Relaxed structures from a DFT study of Sb on Hf's site in HfZrO4 (Cmmm)

They can include metastable forms and reference structures, such as a clean host or a free molecule. Learned potentials proposed many of the starting structures, and made any amorphous part.

A periodic cell (Hf11O48SbZr12, charge +1), relaxed in r2SCAN:
72
Lattice="6.855 -6.8707 0 -6.855 -6.8707 0 0 0 -9.7154" pbc="T T T"
Sb 0.001 -0.002 -9.714
O 0.001 -12.45 -8.18
O 0.002 -1.295 -8.18
Zr 0.001 -10.288 -8.106
O -3.426 -8.982 -8.097
O 3.427 -8.982 -8.097
O 0.001 -8.193 -8.097
Zr -3.424 -6.873 -8.084
Zr 3.425 -6.872 -8.084
O 0.001 -5.551 -8.098
O -3.426 -4.763 -8.097
O 3.428 -4.763 -8.097
Zr 0.001 -3.451 -8.105
Hf 0 -13.739 -6.462
O -1.339 -10.334 -6.483
O 1.341 -10.334 -6.483
O -4.784 -6.872 -6.48
O -2.085 -6.872 -6.483
Hf 0.001 -6.869 -6.476
O 2.087 -6.872 -6.483
O 4.785 -6.872 -6.48
Hf -3.426 -3.437 -6.479
O -1.339 -3.41 -6.483
O 1.341 -3.411 -6.483
Hf 3.428 -3.438 -6.479
O 0.001 -12.433 -4.859
Zr 0.001 -10.296 -4.858
O -3.414 -8.983 -4.858
O 3.415 -8.984 -4.858
O 0.001 -8.195 -4.858
Zr -3.429 -6.873 -4.858
Zr 3.431 -6.873 -4.857
O 0.001 -5.548 -4.857
O -3.414 -4.761 -4.858
O 3.416 -4.762 -4.858
Zr 0.001 -3.446 -4.859
O 0.001 -1.31 -4.859
Hf 0.002 -0.003 -3.255
O -1.339 -10.334 -3.233
O 1.341 -10.335 -3.233
O -4.783 -6.872 -3.236
O -2.085 -6.873 -3.234
Hf 0.001 -6.873 -3.24
O 2.087 -6.872 -3.233
O 4.786 -6.872 -3.236
Hf -3.426 -3.437 -3.237
O -1.339 -3.409 -3.233
O 1.34 -3.409 -3.233
Hf 3.428 -3.437 -3.237
Zr 0 -10.29 -1.609
O -3.426 -8.982 -1.619
O 3.426 -8.982 -1.619
O 0.001 -8.194 -1.619
Zr -3.421 -6.873 -1.632
Zr 3.425 -6.872 -1.631
O 0 -5.55 -1.619
O -3.425 -4.763 -1.619
O 3.427 -4.763 -1.619
Zr 0 -3.455 -1.61
O 0.001 -12.452 -1.536
O 0.001 -1.292 -1.537
O -1.345 -10.301 0
O 1.347 -10.302 0
O -4.85 -6.872 -0.001
O -2.099 -6.872 0
Hf 0.001 -6.871 0
O 2.101 -6.872 -0.001
O 4.852 -6.873 -0.002
Hf -3.426 -3.437 0
O -1.344 -3.443 0
O 1.346 -3.444 -0.001
Hf 3.428 -3.437 0

A periodic cell (Hf11O48SbZr12, charge -1), relaxed in r2SCAN:
72
Lattice="6.855 -6.8707 0 -6.855 -6.8707 0 0 0 -9.7154" pbc="T T T"
Zr 0.01 -10.302 -8.089
O -3.408 -8.986 -8.094
O 3.433 -8.985 -8.095
O 0.013 -8.191 -8.091
Zr -3.396 -6.87 -8.101
Zr 3.413 -6.87 -8.092
O 0.011 -5.56 -8.094
O -3.401 -4.753 -8.096
O 3.427 -4.754 -8.096
Zr 0.01 -3.446 -8.088
O 0.002 -12.358 -7.959
O 0.001 -1.402 -7.922
Hf -3.415 -10.307 -6.475
O -1.341 -10.265 -6.467
O 1.367 -10.273 -6.471
Hf -6.844 -6.869 -6.463
O -4.749 -6.867 -6.482
O -2.061 -6.871 -6.454
Hf 0.007 -6.872 -6.471
O 2.082 -6.87 -6.46
O 4.767 -6.867 -6.48
O -1.343 -3.49 -6.463
O 1.368 -3.482 -6.468
Hf -3.413 -3.436 -6.475
O 0.012 -12.398 -4.858
Zr 0.015 -10.307 -4.858
O -3.447 -8.983 -4.858
O 3.464 -8.984 -4.858
O 0.015 -8.193 -4.858
Zr -3.426 -6.87 -4.857
Zr 3.446 -6.87 -4.859
O 0.016 -5.554 -4.858
O -3.448 -4.758 -4.857
O 3.465 -4.758 -4.858
Zr 0.015 -3.436 -4.858
O 0.013 -1.343 -4.858
Hf -6.843 -6.869 -3.254
O -2.06 -6.871 -3.262
O 2.083 -6.87 -3.255
O -1.343 -3.488 -3.253
Hf -3.416 -10.307 -3.241
O -1.342 -10.266 -3.25
O 1.366 -10.271 -3.244
O -4.749 -6.867 -3.232
Hf 0.008 -6.872 -3.245
O 4.766 -6.867 -3.238
O 1.367 -3.483 -3.247
Hf -3.413 -3.435 -3.241
O -0.002 -12.358 -1.757
O -0.003 -1.403 -1.793
Zr 0.01 -10.302 -1.627
O -3.408 -8.986 -1.622
O 3.433 -8.985 -1.621
O 0.012 -8.191 -1.625
Zr -3.394 -6.87 -1.616
Zr 3.414 -6.87 -1.624
O 0.01 -5.559 -1.622
O -3.401 -4.753 -1.621
O 3.428 -4.754 -1.619
Zr 0.009 -3.446 -1.628
Hf -3.417 -10.305 0
O -1.336 -10.319 0
O 1.357 -10.321 -0.001
O -4.646 -6.857 -0.001
O -2.038 -6.879 0
Hf 0.012 -6.876 0
O 2.064 -6.876 -0.001
O 4.678 -6.858 0.001
Hf -3.417 -3.434 -0.001
O -1.334 -3.419 0
O 1.356 -3.418 -0.001
Sb -0.01 -0.009 -0.002

A periodic cell (Hf11O48SbZr12, atomic moments summing to 0.9 μB), relaxed in r2SCAN:
72
Lattice="6.855 -6.8707 0 -6.855 -6.8707 0 0 0 -9.7154" pbc="T T T"
O 0.001 -12.402 -8.059
Zr 0.001 -10.297 -8.095
O -3.42 -8.985 -8.096
O 3.421 -8.985 -8.096
O 0.001 -8.191 -8.096
Zr -3.415 -6.872 -8.088
Zr 3.415 -6.872 -8.087
O 0.001 -5.553 -8.095
O -3.42 -4.759 -8.096
O 3.421 -4.759 -8.096
Zr 0.001 -3.445 -8.095
O 0.002 -1.341 -8.059
O -1.346 -10.3 -6.475
O 1.348 -10.3 -6.475
O -4.77 -6.872 -6.48
O -2.077 -6.872 -6.469
Hf 0 -6.871 -6.474
O 2.078 -6.872 -6.468
O 4.771 -6.872 -6.48
Hf -3.427 -3.437 -6.476
O -1.346 -3.445 -6.475
O 1.348 -3.445 -6.475
Hf 3.428 -3.437 -6.476
Hf 0 0 -6.46
O 0.001 -12.416 -4.858
Zr 0.001 -10.302 -4.858
O -3.432 -8.984 -4.858
O 3.433 -8.984 -4.858
O 0.001 -8.195 -4.858
Zr -3.434 -6.872 -4.858
Zr 3.436 -6.872 -4.857
O 0.001 -5.549 -4.858
O -3.431 -4.761 -4.858
O 3.433 -4.761 -4.858
Zr 0.001 -3.442 -4.858
O 0.001 -1.328 -4.858
Hf 0.001 -0.002 -3.255
O -1.347 -10.299 -3.241
O 1.348 -10.299 -3.241
O -4.77 -6.872 -3.235
O -2.076 -6.872 -3.248
Hf 0.001 -6.872 -3.242
O 2.078 -6.872 -3.247
O 4.772 -6.872 -3.236
Hf -3.426 -3.437 -3.24
O -1.347 -3.444 -3.241
O 1.348 -3.445 -3.241
Hf 3.429 -3.437 -3.24
O 0 -12.402 -1.658
O 0 -1.342 -1.657
Zr 0.001 -10.298 -1.621
O -3.419 -8.985 -1.62
O 3.421 -8.985 -1.62
O 0 -8.191 -1.621
Zr -3.413 -6.872 -1.629
Zr 3.416 -6.872 -1.629
O 0 -5.553 -1.621
O -3.419 -4.759 -1.62
O 3.421 -4.759 -1.62
Zr 0 -3.446 -1.621
O -1.344 -10.313 0
O 1.345 -10.313 -0.001
O -4.747 -6.872 -0.001
O -2.074 -6.872 0
Hf 0.001 -6.871 0
O 2.076 -6.872 -0.001
O 4.749 -6.872 0
Hf -3.427 -3.437 -0.001
O -1.344 -3.431 0
O 1.345 -3.431 -0.001
Hf 3.428 -3.437 -0.001
Sb 0.001 -0.001 0

A periodic cell (Hf23O96SbZr24, charge +1), relaxed in r2SCAN:
144
Lattice="-13.71 0 0 -6.855 -6.8707 9.7154 -6.855 6.8707 9.7154" pbc="T T T"
O -11.704 0.001 0
O -8.961 0 0
Hf -6.855 0 0
O -4.749 0.001 0
O -2.006 0 0
Sb 0 0.001 0
Zr -10.281 0 1.635
Zr -3.43 0 1.635
O -15.781 0 3.234
O -11.639 0.001 3.234
O -8.943 0 3.232
Hf -6.855 0 3.232
O -4.767 0 3.232
Hf -13.71 0.001 3.263
O -13.71 -1.316 4.84
O -13.71 1.317 4.84
Zr -6.855 -3.431 4.862
O -10.279 -2.112 4.861
O -3.431 -2.112 4.861
O -6.855 -1.322 4.856
Zr -17.136 0 4.866
Zr -10.284 0 4.866
O -6.855 1.322 4.856
O -10.279 2.112 4.861
O -3.431 2.112 4.861
Zr -6.855 3.431 4.862
O -8.197 -3.457 6.488
O -5.514 -3.458 6.489
Hf -17.136 -3.438 6.478
O -15.054 -3.433 6.472
O -12.366 -3.434 6.472
Hf -10.284 -3.439 6.478
O -15.79 0 6.477
Hf -13.71 0 6.483
O -11.63 0 6.477
O -8.936 0 6.476
Hf -6.855 0 6.47
O -4.774 0 6.476
Hf -17.136 3.439 6.478
O -15.054 3.435 6.472
O -12.366 3.434 6.472
Hf -10.284 3.439 6.478
O -8.197 3.458 6.489
O -5.513 3.458 6.489
O -13.71 -5.549 8.1
O -17.137 -4.764 8.099
O -10.283 -4.764 8.099
Zr -13.71 -3.434 8.095
Zr -6.855 -3.415 8.106
O -17.138 -2.114 8.095
O -10.283 -2.114 8.095
O -13.71 -1.32 8.093
O -6.855 -1.323 8.095
Zr -17.137 0 8.1
Zr -10.283 0 8.1
O -13.71 1.321 8.093
O -6.855 1.324 8.095
O -17.137 2.114 8.095
O -10.283 2.114 8.095
Zr -13.71 3.435 8.096
Zr -6.855 3.415 8.106
O -17.137 4.764 8.099
O -10.283 4.764 8.099
O -13.71 5.55 8.1
O -6.855 -5.577 8.178
O -6.855 5.578 8.178
O -19.22 -3.424 9.716
Hf -17.133 -3.435 9.716
O -15.055 -3.433 9.716
O -12.366 -3.434 9.716
Hf -10.287 -3.435 9.716
O -8.2 -3.424 9.716
O -18.486 0.001 9.715
O -15.791 0 9.716
Hf -13.71 0 9.716
O -11.629 0 9.716
O -8.934 0 9.716
Hf -6.855 0.001 9.716
O -19.219 3.424 9.715
Hf -17.133 3.436 9.716
O -15.055 3.434 9.716
O -12.366 3.434 9.716
Hf -10.287 3.436 9.716
O -8.2 3.425 9.715
O -20.565 -5.577 11.253
O -13.71 -5.55 11.332
O -17.137 -4.764 11.332
O -10.282 -4.764 11.332
Zr -20.565 -3.414 11.325
Zr -13.71 -3.434 11.336
O -17.138 -2.114 11.336
O -10.283 -2.114 11.336
O -20.565 -1.323 11.336
O -13.71 -1.32 11.338
Zr -17.137 0 11.331
Zr -10.283 0 11.331
O -20.565 1.324 11.336
O -13.71 1.321 11.338
O -17.137 2.114 11.336
O -10.282 2.114 11.336
Zr -20.565 3.416 11.325
Zr -13.71 3.435 11.336
O -17.138 4.764 11.332
O -10.283 4.764 11.332
O -20.565 5.578 11.252
O -13.71 5.55 11.332
O -21.906 -3.457 12.942
O -19.223 -3.458 12.943
Hf -13.71 0 12.949
O -21.906 3.458 12.943
O -19.223 3.458 12.943
Hf -17.136 -3.439 12.953
O -15.054 -3.433 12.959
O -12.366 -3.434 12.959
Hf -10.284 -3.439 12.953
O -22.646 0 12.955
Hf -20.565 0.001 12.961
O -18.484 0.001 12.955
O -15.79 0 12.955
O -11.63 0.001 12.954
Hf -17.136 3.439 12.953
O -15.054 3.434 12.959
O -12.366 3.434 12.959
Hf -10.284 3.439 12.953
Zr -20.565 -3.43 14.569
O -17.141 -2.111 14.57
O -10.279 -2.111 14.57
O -20.565 -1.322 14.575
O -13.71 -1.317 14.591
Zr -17.136 0 14.565
Zr -10.284 0 14.565
O -20.565 1.323 14.576
O -13.71 1.318 14.591
O -17.141 2.112 14.57
O -10.279 2.112 14.57
Zr -20.565 3.432 14.569
O -22.653 0 16.199
Hf -20.565 0.001 16.199
O -18.477 0.001 16.199
O -15.781 0 16.197
Hf -13.71 0 16.168
O -11.639 0 16.197
Zr -23.99 0 17.796
Zr -17.139 0 17.796

A periodic cell (Hf23O96SbZr24, charge -1), relaxed in r2SCAN:
144
Lattice="-13.71 0 0 -6.855 -6.8707 9.7154 -6.855 6.8707 9.7154" pbc="T T T"
O -8.908 -0.002 0
Hf -6.855 0 0
Zr -10.266 0.002 1.62
Zr -3.448 0.001 1.623
O -15.807 0.004 3.247
O -11.617 0.004 3.245
Hf -6.857 0 3.243
Hf -13.711 0.001 3.266
O -8.927 0 3.257
O -4.785 0.001 3.256
Zr -6.856 -3.434 4.856
O -17.128 -2.112 4.854
O -10.296 -2.112 4.854
O -13.712 -1.333 4.902
O -6.856 -1.322 4.857
Zr -10.288 0.001 4.854
Zr -3.426 0.001 4.856
O -13.712 1.334 4.903
O -6.856 1.32 4.856
O -17.128 2.113 4.855
O -10.296 2.113 4.854
Zr -13.711 3.437 4.86
Zr -6.856 3.434 4.857
Hf -17.14 -3.431 6.476
O -15.058 -3.441 6.481
O -12.365 -3.441 6.482
Hf -10.282 -3.431 6.475
O -8.209 -3.401 6.464
O -5.504 -3.404 6.465
O -15.797 0 6.487
Hf -13.712 0 6.486
O -11.627 0.001 6.487
O -8.939 0 6.479
Hf -6.857 0 6.478
O -4.775 0 6.48
Hf -17.141 3.432 6.476
O -15.058 3.442 6.482
O -12.364 3.441 6.482
Hf -10.282 3.431 6.476
O -8.21 3.391 6.461
O -5.503 3.393 6.463
O -6.863 -5.492 7.944
O -6.864 5.476 7.911
O -13.711 -5.547 8.093
O -17.13 -4.754 8.088
O -10.291 -4.754 8.088
Zr -13.712 -3.441 8.097
Zr -6.857 -3.438 8.088
O -17.143 -2.112 8.102
O -10.282 -2.112 8.102
O -13.711 -1.326 8.106
O -6.857 -1.32 8.096
Zr -17.143 0 8.098
Zr -10.281 0 8.098
O -13.712 1.326 8.107
O -6.857 1.314 8.098
O -17.142 2.114 8.104
O -10.281 2.114 8.103
Zr -13.712 3.441 8.097
Zr -6.857 3.434 8.086
O -17.134 4.757 8.089
O -10.287 4.757 8.088
O -13.71 5.547 8.093
O -18.369 -6.86 9.715
O -9.044 -6.861 9.715
O -19.222 -3.461 9.715
O -8.201 -3.458 9.715
Hf -17.141 -3.445 9.715
O -15.059 -3.442 9.715
O -12.364 -3.442 9.715
Hf -10.282 -3.444 9.715
O -18.487 -0.001 9.715
O -15.794 0 9.715
Hf -13.712 0 9.715
O -11.63 0 9.715
O -8.937 -0.001 9.715
Hf -6.857 -0.003 9.715
Hf -17.142 3.447 9.715
O -15.059 3.444 9.715
O -12.364 3.444 9.715
Hf -10.281 3.446 9.715
O -19.224 3.463 9.715
O -8.2 3.461 9.715
O -11.654 6.87 9.715
Sb -6.866 6.865 9.714
O -13.71 -5.547 11.338
O -17.13 -4.754 11.342
O -10.291 -4.754 11.342
Zr -20.567 -3.439 11.343
Zr -13.712 -3.441 11.334
O -17.142 -2.112 11.328
O -10.281 -2.112 11.328
O -20.567 -1.32 11.335
O -13.712 -1.326 11.324
Zr -17.143 0.001 11.332
Zr -10.28 0 11.333
O -20.567 1.314 11.333
O -13.712 1.326 11.324
O -17.142 2.114 11.327
O -10.281 2.114 11.327
Zr -20.567 3.434 11.345
Zr -13.712 3.441 11.334
O -17.135 4.757 11.342
O -10.288 4.757 11.342
O -13.71 5.547 11.338
O -20.571 -5.492 11.488
O -20.572 5.476 11.52
O -15.058 -3.441 12.949
O -12.365 -3.441 12.949
O -18.485 0 12.95
O -15.796 0 12.943
Hf -13.711 0 12.944
O -11.627 0 12.944
O -15.058 3.442 12.949
O -12.365 3.441 12.949
O -21.919 -3.4 12.967
O -19.214 -3.403 12.966
Hf -17.14 -3.431 12.955
Hf -10.283 -3.43 12.955
O -22.648 0 12.951
Hf -20.567 0 12.952
O -21.92 3.391 12.969
O -19.213 3.393 12.968
Hf -17.141 3.432 12.954
Hf -10.282 3.431 12.955
O -13.712 -1.333 14.529
O -13.712 1.334 14.527
O -17.128 -2.112 14.577
O -10.296 -2.112 14.577
O -20.565 -1.322 14.574
Zr -17.136 0.001 14.575
Zr -10.288 0.001 14.576
O -20.566 1.32 14.574
O -17.128 2.114 14.576
O -10.296 2.113 14.576
Zr -20.566 3.434 14.573
O -22.637 0 16.173
Hf -20.567 0 16.187
O -18.495 0.001 16.174
O -15.807 0.005 16.183
Hf -13.711 0.002 16.163
O -11.617 0.005 16.186
Zr -23.975 0.002 17.811
Zr -17.157 0.002 17.807

A periodic cell (Hf23O96SbZr24, atomic moments summing to 0.9 μB), relaxed in r2SCAN:
144
Lattice="-13.71 0 0 -6.855 -6.8707 9.7154 -6.855 6.8707 9.7154" pbc="T T T"
O -11.612 0 0
O -8.932 0 0
Hf -6.855 0 0
O -4.778 0 0
O -2.098 0 0
Sb 0 0.001 0
Zr -10.274 0 1.627
Zr -3.437 0 1.626
O -15.794 0 3.242
O -11.626 0 3.243
O -8.934 0 3.247
Hf -6.855 0 3.24
O -4.775 0 3.247
Hf -13.71 0 3.27
Zr -13.71 -3.437 4.859
Zr -6.855 -3.434 4.856
O -17.135 -2.112 4.858
O -10.285 -2.112 4.858
O -13.71 -1.325 4.878
O -6.855 -1.323 4.858
Zr -17.135 0 4.864
Zr -10.285 0 4.864
O -13.71 1.326 4.878
O -6.855 1.323 4.858
O -17.135 2.112 4.858
O -10.285 2.112 4.858
Zr -13.71 3.438 4.859
Zr -6.855 3.434 4.856
Hf -17.138 -3.435 6.477
O -15.056 -3.437 6.478
O -12.363 -3.437 6.478
Hf -10.281 -3.435 6.477
O -8.201 -3.43 6.474
O -5.509 -3.43 6.475
O -15.791 0 6.483
Hf -13.71 0 6.491
O -11.629 0 6.483
O -8.936 0 6.479
Hf -6.855 0 6.475
O -4.774 0 6.479
Hf -17.138 3.435 6.477
O -15.057 3.438 6.478
O -12.364 3.437 6.478
Hf -10.282 3.435 6.477
O -8.201 3.431 6.474
O -5.509 3.431 6.475
O -13.71 -5.549 8.094
O -6.856 -5.538 8.055
O -17.134 -4.759 8.093
O -10.286 -4.758 8.094
Zr -13.71 -3.437 8.097
Zr -6.855 -3.428 8.096
O -17.14 -2.113 8.099
O -10.281 -2.113 8.099
O -13.71 -1.325 8.102
O -6.855 -1.32 8.096
Zr -17.139 0 8.098
Zr -10.281 0 8.098
O -13.71 1.326 8.102
O -6.855 1.321 8.096
O -17.139 2.113 8.099
O -10.28 2.113 8.099
Zr -13.71 3.438 8.097
Zr -6.855 3.429 8.096
O -17.134 4.759 8.094
O -10.286 4.759 8.094
O -13.71 5.549 8.094
O -6.855 5.54 8.056
O -19.22 -3.444 9.716
Hf -17.138 -3.441 9.716
O -15.056 -3.438 9.715
O -12.364 -3.438 9.716
Hf -10.282 -3.441 9.715
O -8.2 -3.444 9.716
O -18.485 0 9.715
O -15.792 0 9.716
Hf -13.71 0 9.716
O -11.628 0 9.715
O -8.934 0 9.716
Hf -6.855 0.001 9.715
O -19.22 3.445 9.715
Hf -17.138 3.441 9.716
O -15.056 3.438 9.715
O -12.364 3.438 9.716
Hf -10.282 3.441 9.715
O -8.2 3.445 9.715
O -13.71 -5.549 11.337
O -17.134 -4.759 11.338
O -10.286 -4.759 11.338
Zr -20.565 -3.428 11.335
Zr -13.71 -3.437 11.334
O -17.14 -2.113 11.332
O -10.28 -2.113 11.332
O -20.565 -1.32 11.334
O -13.71 -1.326 11.329
Zr -17.139 0 11.332
Zr -10.281 0 11.332
O -20.565 1.32 11.335
O -13.71 1.326 11.329
O -17.139 2.113 11.332
O -10.28 2.113 11.332
Zr -20.565 3.429 11.335
Zr -13.71 3.438 11.334
O -17.134 4.759 11.338
O -10.286 4.759 11.338
O -13.71 5.549 11.337
O -20.565 -5.538 11.376
O -20.564 5.539 11.375
O -15.791 0 12.948
Hf -13.71 0 12.94
O -11.629 0 12.948
O -21.911 -3.43 12.956
O -19.219 -3.43 12.957
Hf -17.138 -3.435 12.954
O -15.056 -3.437 12.953
O -12.363 -3.437 12.953
Hf -10.282 -3.435 12.954
O -22.646 0 12.952
Hf -20.565 0 12.956
O -18.484 0 12.952
O -21.911 3.431 12.956
O -19.219 3.431 12.957
Hf -17.139 3.435 12.954
O -15.056 3.437 12.953
O -12.364 3.437 12.953
Hf -10.282 3.435 12.954
O -17.135 -2.112 14.573
O -10.285 -2.112 14.573
O -20.565 -1.322 14.573
O -13.71 -1.326 14.553
Zr -17.135 0 14.567
Zr -10.285 0 14.567
O -20.565 1.323 14.573
O -13.71 1.326 14.553
O -17.135 2.112 14.573
O -10.285 2.112 14.573
O -22.645 0 16.184
Hf -20.565 0 16.191
O -18.485 0 16.184
O -15.794 0 16.189
Hf -13.71 0 16.16
O -11.626 0 16.189
Zr -23.983 0 17.805
Zr -17.146 0 17.805

A periodic cell (Hf11O48SbZr12, charge +1), relaxed in HSE06:
72
Lattice="6.855 -6.8707 0 -6.855 -6.8707 0 0 0 -9.7154" pbc="T T T"
O 0 -12.454 -8.192
O 0.001 -1.291 -8.193
Zr 0.001 -10.291 -8.105
O -3.428 -8.974 -8.098
O 3.43 -8.974 -8.098
O 0.001 -8.202 -8.098
Zr -3.429 -6.872 -8.083
Zr 3.429 -6.872 -8.081
O 0.001 -5.542 -8.098
O -3.428 -4.77 -8.098
O 3.43 -4.77 -8.098
Zr 0.001 -3.45 -8.107
O -1.326 -10.336 -6.484
O 1.328 -10.336 -6.484
Hf -6.854 -6.869 -6.46
O -4.773 -6.872 -6.479
O -2.099 -6.872 -6.484
Hf 0 -6.871 -6.478
O 2.1 -6.872 -6.484
O 4.775 -6.872 -6.479
Hf -3.427 -3.438 -6.478
O -1.326 -3.408 -6.484
O 1.328 -3.409 -6.484
Hf 3.429 -3.437 -6.478
O 0.001 -12.427 -4.857
Zr 0.001 -10.299 -4.857
O -3.413 -8.976 -4.858
O 3.415 -8.976 -4.858
O 0.001 -8.202 -4.859
Zr -3.43 -6.872 -4.858
Zr 3.432 -6.872 -4.857
O 0.001 -5.542 -4.858
O -3.412 -4.769 -4.858
O 3.414 -4.769 -4.858
Zr 0.001 -3.444 -4.857
O 0.001 -1.317 -4.858
Hf 0.001 -0.002 -3.252
O -1.327 -10.334 -3.233
O 1.328 -10.335 -3.233
O -4.773 -6.872 -3.237
O -2.099 -6.872 -3.232
Hf 0.001 -6.873 -3.239
O 2.101 -6.872 -3.232
O 4.775 -6.873 -3.238
Hf -3.427 -3.437 -3.237
O -1.327 -3.409 -3.232
O 1.328 -3.409 -3.232
Hf 3.429 -3.437 -3.237
Zr 0 -10.292 -1.611
O -3.428 -8.973 -1.619
O 3.429 -8.974 -1.618
O 0.001 -8.201 -1.617
Zr -3.429 -6.872 -1.633
Zr 3.432 -6.872 -1.633
O 0.001 -5.543 -1.618
O -3.427 -4.771 -1.619
O 3.43 -4.771 -1.618
Zr 0.001 -3.453 -1.61
O 0 -12.451 -1.525
O 0.001 -1.294 -1.525
O -1.331 -10.298 0
O 1.332 -10.299 0
O -4.851 -6.872 0
O -2.117 -6.872 -0.001
Hf 0.001 -6.871 0.001
O 2.119 -6.872 -0.001
O 4.853 -6.873 0.001
Hf -3.428 -3.437 -0.001
O -1.332 -3.445 -0.001
O 1.333 -3.446 -0.001
Hf 3.428 -3.437 -0.001
Sb 0.001 0 -0.004

A periodic cell (Hf11O48SbZr12, net moment 1 μB), relaxed in HSE06:
72
Lattice="6.855 -6.8707 0 -6.855 -6.8707 0 0 0 -9.7154" pbc="T T T"
O 0.001 -12.401 -8.072
Zr 0.001 -10.299 -8.099
O -3.422 -8.977 -8.096
O 3.423 -8.977 -8.096
O 0.001 -8.199 -8.096
Zr -3.418 -6.872 -8.094
Zr 3.419 -6.872 -8.093
O 0.001 -5.545 -8.096
O -3.422 -4.767 -8.096
O 3.423 -4.767 -8.096
Zr 0.001 -3.444 -8.099
O 0.002 -1.343 -8.072
O -1.333 -10.302 -6.476
O 1.335 -10.302 -6.476
O -4.757 -6.872 -6.48
O -2.091 -6.872 -6.474
Hf 0.001 -6.872 -6.476
O 2.092 -6.872 -6.474
O 4.759 -6.872 -6.48
Hf -3.427 -3.437 -6.478
O -1.333 -3.442 -6.476
O 1.335 -3.442 -6.476
Hf 3.428 -3.437 -6.478
Hf 0.001 -0.001 -6.471
O 0.001 -12.414 -4.858
Zr 0.001 -10.303 -4.858
O -3.433 -8.978 -4.858
O 3.434 -8.978 -4.858
O 0.001 -8.201 -4.858
Zr -3.43 -6.872 -4.858
Zr 3.431 -6.872 -4.858
O 0.001 -5.543 -4.858
O -3.433 -4.767 -4.858
O 3.434 -4.767 -4.858
Zr 0.001 -3.441 -4.858
O 0.001 -1.33 -4.858
O -1.333 -10.302 -3.24
O 1.335 -10.302 -3.24
O -4.757 -6.872 -3.236
O -2.091 -6.872 -3.243
Hf 0.001 -6.872 -3.24
O 2.093 -6.872 -3.242
O 4.759 -6.872 -3.236
Hf -3.426 -3.437 -3.238
O -1.333 -3.442 -3.24
O 1.335 -3.442 -3.24
Hf 3.428 -3.437 -3.238
Hf 0.001 -0.002 -3.245
O 0 -12.402 -1.644
Zr 0.001 -10.3 -1.617
O -3.421 -8.978 -1.62
O 3.423 -8.977 -1.62
O 0.001 -8.199 -1.62
Zr -3.417 -6.872 -1.622
Zr 3.42 -6.872 -1.622
O 0 -5.545 -1.62
O -3.421 -4.767 -1.62
O 3.424 -4.767 -1.62
Zr 0.001 -3.444 -1.617
O 0 -1.342 -1.644
O -1.334 -10.312 0
O 1.335 -10.312 0
O -4.749 -6.872 -0.001
O -2.088 -6.872 0
Hf 0.001 -6.872 0
O 2.09 -6.872 -0.001
O 4.751 -6.872 0
Hf -3.427 -3.437 0
O -1.333 -3.432 0
O 1.335 -3.432 0
Hf 3.428 -3.437 0
Sb 0.001 -0.001 0

A periodic cell (Hf11O48SbZr12, charge -1), relaxed in HSE06:
72
Lattice="6.855 -6.8707 0 -6.855 -6.8707 0 0 0 -9.7154" pbc="T T T"
Zr 0.01 -10.308 -8.087
O -3.407 -8.98 -8.095
O 3.431 -8.979 -8.095
O 0.013 -8.199 -8.092
Zr -3.399 -6.87 -8.099
Zr 3.417 -6.87 -8.096
O 0.012 -5.551 -8.096
O -3.402 -4.76 -8.096
O 3.427 -4.76 -8.096
Zr 0.01 -3.439 -8.086
O 0.002 -12.352 -7.965
O 0.001 -1.408 -7.929
Hf -3.418 -10.305 -6.475
O -1.331 -10.266 -6.467
O 1.353 -10.271 -6.469
Hf -6.843 -6.871 -6.472
O -4.736 -6.867 -6.482
O -2.071 -6.871 -6.458
Hf 0.008 -6.871 -6.472
O 2.095 -6.871 -6.463
O 4.753 -6.867 -6.479
O -1.332 -3.488 -6.463
O 1.354 -3.483 -6.466
Hf -3.415 -3.438 -6.475
O 0.009 -12.396 -4.858
Zr 0.013 -10.309 -4.858
O -3.445 -8.976 -4.858
O 3.463 -8.977 -4.858
O 0.015 -8.2 -4.858
Zr -3.425 -6.87 -4.859
Zr 3.445 -6.87 -4.858
O 0.015 -5.547 -4.858
O -3.446 -4.765 -4.858
O 3.464 -4.764 -4.858
Zr 0.013 -3.434 -4.858
O 0.01 -1.345 -4.858
O -2.072 -6.871 -3.259
O 2.094 -6.871 -3.252
O -1.332 -3.487 -3.253
Hf -3.417 -10.306 -3.241
O -1.331 -10.267 -3.25
O 1.353 -10.271 -3.246
Hf -6.843 -6.871 -3.246
O -4.735 -6.867 -3.234
Hf 0.008 -6.871 -3.244
O 4.754 -6.867 -3.238
O 1.354 -3.484 -3.249
Hf -3.415 -3.437 -3.241
O 0 -12.353 -1.75
O -0.001 -1.407 -1.786
Zr 0.01 -10.308 -1.628
O -3.407 -8.98 -1.621
O 3.432 -8.979 -1.621
O 0.012 -8.199 -1.624
Zr -3.397 -6.87 -1.616
Zr 3.418 -6.869 -1.622
O 0.011 -5.551 -1.62
O -3.401 -4.76 -1.62
O 3.428 -4.76 -1.62
Zr 0.01 -3.439 -1.63
Hf -3.418 -10.304 0
O -1.324 -10.316 0
O 1.345 -10.319 -0.001
O -4.63 -6.859 -0.001
O -2.048 -6.877 0.001
Hf 0.014 -6.876 0
O 2.077 -6.876 -0.001
O 4.668 -6.86 0
Hf -3.416 -3.435 0
O -1.322 -3.422 0
O 1.343 -3.42 0
Sb -0.005 -0.007 -0.001
